Cr2TiTeS3 (Cm)

This crystal was derived from Cr2TiTe4 (C2/m) by replacing 75% of the Te by S in an ordered pattern.

How was it computed?
We optimised the atoms and lattice with plane-wave r2SCAN in our DFT code, keeping the symmetry. For comparison we relaxed it with the hybrid HSE06 (our DFT code).

Computing times, on virtual CPUs of a shared AMD EPYC server
Method | k-points | One run
r2SCAN (our DFT code) | 9×6×9 | 2 min on 2 CPUs
r2SCAN (our DFT code, second run) | 9×6×9 | 3.4 min on 4 CPUs
HSE06 (our DFT code) | 7×5×7 | 2.1 min on 8 CPUs
PBEsol+DMFT (w2dynamics) | 10×6×10 | not given
One run is the wall time to compute the 7-atom cell from scratch, at fixed geometry with those k-points, plus any analysis of its bands, orbitals and charges, which differs between methods. DMFT's k-points and times are for primitive cells, which can have fewer atoms, and one run covers its bands and all the iterations of its loop.

Spin-orbit coupling is left out of the properties listed below, though the crystal holds Te. The formation energy's elemental references include the S8 molecule. Bulk Cr2TiTeS3 was computed with parallel spins. At its relaxed geometry under PBEsol, the lower of two antiparallel starts ends about 15 meV per magnetic atom higher, and no other order was tried. That test may not hold for r2SCAN, which finds much larger moments.

Where are the atoms?
The crystal is monoclinic (Cm). Its primitive cell in fractional coordinates:
a, b, c = 3.618, 6.356, 7.187 Å; α, β, γ = 119.3°, 104.58°, 90°
Ti 0.9901 0.0187 0.9801
Cr 0.2695 0.2899 0.5389
Cr 0.7412 0.7079 0.4824
S 0.1402 0.4432 0.2803
S 0.8692 0.5628 0.7384
S 0.3649 0.0327 0.7298
Te 0.6251 0.9448 0.2502

What does the calculation predict?
Band gap (eV): r2SCAN gives 0.04, HSE06 gives 0.61
Formation energy (eV/atom): r2SCAN gives −1.043, HSE06 gives −1.055
Spin moment per atom (μB): r2SCAN gives 1.14, HSE06 gives 1.14
Volume per atom (Å³): r2SCAN gives 19.71, HSE06 gives 19.74

The r2SCAN gap is so narrow that the bands may be crossed or inverted. PBEsol in our DFT code disagrees on the volume per atom, giving 18.01 Å³. The machine-learned potential SevenNet-l3i5 disagrees on the formation energy, giving −0.766 eV/atom. Local-orbital LDA in the program CP2K has no result, as it failed a test of convergence. Dynamical mean-field theory (PBEsol+DMFT in w2dynamics; U = 4.5 eV and J = 0.7 eV on Cr d; U = 3.7 eV and J = 0.57 eV on Ti d; a static U of 3 eV on S p and 2 eV on Te p) describes the paramagnet at 600 K. Such results depend on U and J, and some true Mott insulators stay metals. The paramagnet is a bad metal, in which d electrons of Cr scatter too strongly to form quasiparticles, so it has no mass enhancement. It has unscreened d moments of up to 3.5 μB.

What is known of its stability?
At 0 K, r2SCAN finds no imaginary vibration at the zone centre. Its r2SCAN energy of mixing from Cr2TiTe4 and Cr2TiS4 in the C2/m structure is +47 meV/atom.